Relaxed structures: CdSnAs2

Films of CdSnAs2 with (110) faces were cut to different thicknesses. Each has the bulk's composition, and bare surfaces. The in-plane lattice was held at the bulk's, and all atoms relaxed.

The (110) surface of CdSnAs2 (I-42d), 4.3 Å film, relaxed in r2SCAN (VASP):
8
Lattice="7.4208 0.0161 0 -2.3466 7.04 0 0 0 15.1722" pbc="T T F"
As 2.742 6.026 6.023
As 0.231 2.509 6.476
Sn 7.123 0.039 7.118
Cd 2.495 3.782 7.359
Cd 3.668 0.262 7.813
Sn 5.95 3.559 8.054
As -0.942 6.029 8.697
As 3.915 2.506 9.149

The (110) surface of CdSnAs2 (I-42d), 6.5 Å film, relaxed in r2SCAN (VASP):
12
Lattice="7.4208 0.0161 0 -2.3466 7.04 0 0 0 17.3321" pbc="T T F"
As 2.604 6.207 6.141
As -0.048 2.607 6.361
Sn 7.188 0.064 6.89
Cd 2.345 3.696 6.89
As -0.902 6.089 8.612
As 3.899 2.461 8.72
Sn -1.057 3.437 8.666
Cd 1.752 6.769 8.666
Cd 7.2 0.145 10.442
Sn 2.417 3.734 10.442
As 0.05 2.744 10.972
As 2.556 6.14 11.192

The (110) surface of CdSnAs2 (I-42d), 8.6 Å film, relaxed in r2SCAN (VASP):
16
Lattice="7.4208 0.0161 0 -2.3466 7.04 0 0 0 19.4919" pbc="T T F"
As 2.627 6.228 6.066
As -0.04 2.597 6.357
Cd 2.309 3.776 6.943
Sn 7.136 0.087 7.015
Cd 1.59 6.954 8.438
Sn -1.094 3.439 8.606
As 3.844 2.575 8.711
As -0.958 6.081 8.713
As 0.133 2.567 10.781
As 2.752 6.089 10.779
Sn 2.616 3.447 10.886
Cd -2.121 6.946 11.054
Sn 3.426 0.079 12.477
Cd 6.019 3.784 12.549
As 3.671 2.605 13.135
As -1.084 6.22 13.426
